Relaxed structures: LiBaP

In LiBaP, every Ba atom was replaced by Be, Ca or Sr. Each began in the structure of LiBaP, and the atoms and the lattice relaxed within its symmetry.

LiBaP (P63/mmc), relaxed in LDA (GPAW):
{"group": "P6_3/mmc", "cell": {"a": 4.442, "c": 8.494}, "sites": [["Ba", "2a", 0, 0, 0], ["Li", "2c", "1/3", "2/3", 0.25], ["P", "2d", "1/3", "2/3", 0.75]]}

LiBaP (P63/mmc), relaxed in TPSS (VASP):
{"group": "P6_3/mmc", "cell": {"a": 4.512, "c": 8.628}, "sites": [["Ba", "2a", 0, 0, 0], ["Li", "2c", "1/3", "2/3", 0.25], ["P", "2d", "1/3", "2/3", 0.75]]}

LiBaP (P63/mmc), relaxed in PBEsol+D3 (SIESTA):
{"group": "P6_3/mmc", "cell": {"a": 4.463, "c": 8.455}, "sites": [["Ba", "2a", 0, 0, 0], ["Li", "2c", "1/3", "2/3", 0.25], ["P", "2d", "1/3", "2/3", 0.75]]}

LiBeP (P63/mmc), unstable to distortion according to a learned potential, relaxed in PBEsol (Quantum ESPRESSO):
{"group": "P6_3/mmc", "cell": {"a": 3.897, "c": 5.164}, "sites": [["Be", "2a", 0, 0, 0], ["Li", "2c", "1/3", "2/3", 0.25], ["P", "2d", "1/3", "2/3", 0.75]]}

LiBeP (P63/mmc), unstable to distortion according to a learned potential, relaxed in LDA (GPAW):
{"group": "P6_3/mmc", "cell": {"a": 3.881, "c": 5.145}, "sites": [["Be", "2a", 0, 0, 0], ["Li", "2c", "1/3", "2/3", 0.25], ["P", "2d", "1/3", "2/3", 0.75]]}

LiBeP (P63/mmc), unstable to distortion according to a learned potential, relaxed in TPSS (VASP):
{"group": "P6_3/mmc", "cell": {"a": 3.929, "c": 5.205}, "sites": [["Be", "2a", 0, 0, 0], ["Li", "2c", "1/3", "2/3", 0.25], ["P", "2d", "1/3", "2/3", 0.75]]}

LiBeP (P63/mmc), unstable to distortion according to a learned potential, relaxed in HSE06 (VASP):
{"group": "P6_3/mmc", "cell": {"a": 3.895, "c": 5.215}, "sites": [["Be", "2a", 0, 0, 0], ["Li", "2c", "1/3", "2/3", 0.25], ["P", "2d", "1/3", "2/3", 0.75]]}

LiCaP (P63/mmc), unstable to distortion according to a learned potential, relaxed in TPSS (VASP):
{"group": "P6_3/mmc", "cell": {"a": 4.259, "c": 7.347}, "sites": [["Ca", "2a", 0, 0, 0], ["Li", "2c", "1/3", "2/3", 0.25], ["P", "2d", "1/3", "2/3", 0.75]]}

LiCaP (P63/mmc), unstable to distortion according to a learned potential, relaxed in HSE06 (VASP):
{"group": "P6_3/mmc", "cell": {"a": 4.238, "c": 7.412}, "sites": [["Ca", "2a", 0, 0, 0], ["Li", "2c", "1/3", "2/3", 0.25], ["P", "2d", "1/3", "2/3", 0.75]]}

LiCaP (P63/mmc), unstable to distortion according to a learned potential, relaxed in PBEsol+D3 (SIESTA):
{"group": "P6_3/mmc", "cell": {"a": 4.216, "c": 7.134}, "sites": [["Ca", "2a", 0, 0, 0], ["Li", "2c", "1/3", "2/3", 0.25], ["P", "2d", "1/3", "2/3", 0.75]]}

LiSrP (P63/mmc), relaxed in TPSS (VASP):
{"group": "P6_3/mmc", "cell": {"a": 4.378, "c": 7.985}, "sites": [["Li", "2c", "1/3", "2/3", 0.25], ["P", "2d", "1/3", "2/3", 0.75], ["Sr", "2a", 0, 0, 0]]}

LiSrP (P63/mmc), held on the lattice of LiBaP, relaxed in r2SCAN (VASP):
{"group": "P6_3/mmc", "cell": {"a": 4.509, "c": 8.723}, "sites": [["Li", "2c", "1/3", "2/3", 0.25], ["P", "2d", "1/3", "2/3", 0.75], ["Sr", "2a", 0, 0, 0]]}

LiSrP (P63/mmc), held on the lattice of LiBaP, relaxed in PBEsol (Quantum ESPRESSO):
{"group": "P6_3/mmc", "cell": {"a": 4.476, "c": 8.56}, "sites": [["Li", "2c", "1/3", "2/3", 0.25], ["P", "2d", "1/3", "2/3", 0.75], ["Sr", "2a", 0, 0, 0]]}

LiSrP (P63/mmc), held on the lattice of LiBaP, relaxed in LDA (GPAW):
{"group": "P6_3/mmc", "cell": {"a": 4.442, "c": 8.495}, "sites": [["Li", "2c", "1/3", "2/3", 0.25], ["P", "2d", "1/3", "2/3", 0.75], ["Sr", "2a", 0, 0, 0]]}

LiSrP (P63/mmc), held on the lattice of LiBaP, relaxed in TPSS (VASP):
{"group": "P6_3/mmc", "cell": {"a": 4.512, "c": 8.628}, "sites": [["Li", "2c", "1/3", "2/3", 0.25], ["P", "2d", "1/3", "2/3", 0.75], ["Sr", "2a", 0, 0, 0]]}

LiSrP (P63/mmc), held on the lattice of LiBaP, relaxed in HSE06 (VASP):
{"group": "P6_3/mmc", "cell": {"a": 4.497, "c": 8.684}, "sites": [["Li", "2c", "1/3", "2/3", 0.25], ["P", "2d", "1/3", "2/3", 0.75], ["Sr", "2a", 0, 0, 0]]}
